Relaxed structures: PdNi2

In PdNi2, every Ni atom was replaced by Mn, Fe, Co or Pt. Each began in the structure of PdNi2, and the atoms and the lattice relaxed within its symmetry.

PdFe2 (P-3m1), spin-polarized, unstable to distortion according to a learned potential, relaxed in PBE:
{"group": "P-3m1", "cell": {"a": 2.68, "c": 6.462}, "sites": [["Fe", "2d", "1/3", "2/3", 0.8387], ["Pd", "1b", 0, 0, 0.5]]}

PdPt2 (P-3m1), relaxed in PBE:
{"group": "P-3m1", "cell": {"a": 2.792, "c": 6.882}, "sites": [["Pd", "1b", 0, 0, 0.5], ["Pt", "2d", "1/3", "2/3", 0.8312]]}

PdPt2 (P-3m1), held on the lattice of PdNi2, relaxed in PBE:
{"group": "P-3m1", "cell": {"a": 2.641, "c": 6.261}, "sites": [["Pd", "1b", 0, 0, 0.5], ["Pt", "2d", "1/3", "2/3", 0.8302]]}
